Relaxed structures: PuNi2Si2

In PuNi2Si2, every Ni atom was replaced by Fe, Cu or Pd. Each began in the structure of PuNi2Si2, and the atoms and the lattice relaxed within its symmetry.

PuNi2Si2 (I4/mmm), spin-polarized, relaxed in LDA:
{"group": "I4/mmm", "cell": {"a": 3.844, "c": 9.571}, "sites": [["Ni", "4d", 0, 0.5, 0.25], ["Pu", "2a", 0, 0, 0], ["Si", "4e", 0, 0, 0.3748]]}

PuNi2Si2 (started in I4/mmm), spin-polarized, relaxed in r2SCAN:
{"group": "P4/mmm", "cell": {"a": 3.939, "c": 9.671}, "sites": [["Ni", "4i", 0, 0.5, 0.25], ["Pu", "1a", 0, 0, 0], ["Pu", "1d", 0.5, 0.5, 0.5], ["Si", "2g", 0, 0, 0.3729], ["Si", "2h", 0.5, 0.5, 0.1281]]}

PuFe2Si2 (I4/mmm), spin-polarized, not the ground state, relaxed in PBEsol:
{"group": "I4/mmm", "cell": {"a": 3.902, "c": 9.452}, "sites": [["Fe", "4d", 0, 0.5, 0.25], ["Pu", "2a", 0, 0, 0], ["Si", "4e", 0, 0, 0.368]]}

PuFe2Si2 (I4/mmm), spin-polarized, not the ground state, relaxed in LDA:
{"group": "I4/mmm", "cell": {"a": 3.869, "c": 9.345}, "sites": [["Fe", "4d", 0, 0.5, 0.25], ["Pu", "2a", 0, 0, 0], ["Si", "4e", 0, 0, 0.3679]]}

PuCu2Si2 (I4/mmm), spin-polarized, relaxed in LDA:
{"group": "I4/mmm", "cell": {"a": 3.911, "c": 9.737}, "sites": [["Cu", "4d", 0, 0.5, 0.25], ["Pu", "2a", 0, 0, 0], ["Si", "4e", 0, 0, 0.3808]]}

PuPd2Si2 (I4/mmm), spin-polarized, relaxed in LDA:
{"group": "I4/mmm", "cell": {"a": 3.989, "c": 10.167}, "sites": [["Pd", "4d", 0, 0.5, 0.25], ["Pu", "2a", 0, 0, 0], ["Si", "4e", 0, 0, 0.3865]]}
